Computed properties of Ba2LiGaO4 (P4/mmm)

Ba2LiGaO4 was built from Ba2CuInO4 (P4/mmm) by replacing Cu by Li, then replacing In by Ga.

VASP relaxed the cell in PBEsol, with PBE PAW potentials (Li_sv, O, Ga_d, Ba_sv), a 520 eV cutoff, Gaussian smearing of 0.1 eV. That geometry also served for the hybrid HSE06@PBE (GPAW). A copy was also relaxed with the machine-learned potential SevenNet-0.

Computing times, on virtual CPUs of a shared server
Method | k-points | One run
PBEsol (VASP) | 8×8×4 | not given
HSE06@PBE (GPAW) | 5×5×2 | 3.2 min on 2 CPUs
SevenNet-0 | n/a | under 1 s on 1 CPU
One run is the wall time to compute the 8-atom cell from scratch, at fixed geometry with those k-points, plus any analysis of its bands, orbitals and charges, which differs between methods.

A machine-learned potential finds that this structure, once disturbed, distorts and gains at least 37 meV per atom.

data_Ba2LiGaO4
_symmetry_space_group_name_H-M 'P4/mmm'
_symmetry_Int_Tables_number 123
_cell_length_a 3.977
_cell_length_b 3.977
_cell_length_c 7.874
_cell_angle_alpha 90
_cell_angle_beta 90
_cell_angle_gamma 90
loop_
_atom_site_label
_atom_site_fract_x
_atom_site_fract_y
_atom_site_fract_z
O1 0 0.5 0
O2 0 0 0.2759
Li1 0 0 0.5
Ga1 0 0 0
Ba1 0.5 0.5 0.2303

Ba has 8 O at 2.69 to 2.84 Å; Ga has 6 O at 1.99 to 2.17 Å.

Band gap (eV): PBEsol gives 1.62, HSE06@PBE gives 3.14
Formation energy (eV/atom): PBEsol gives −2.220, SevenNet-0 gives −2.142
Volume per atom (Å³): PBEsol gives 15.57, SevenNet-0 gives 16.50
Bulk modulus (GPa): SevenNet-0 gives 75
Harmonic-mean electron mass (m_e): PBEsol gives 0.309

In PBEsol the gap is indirect; the valence edge is mainly O p.

At 0 K, SevenNet-0 finds it unstable, with imaginary vibration in a supercell of 32 atoms (down to 41i cm⁻¹).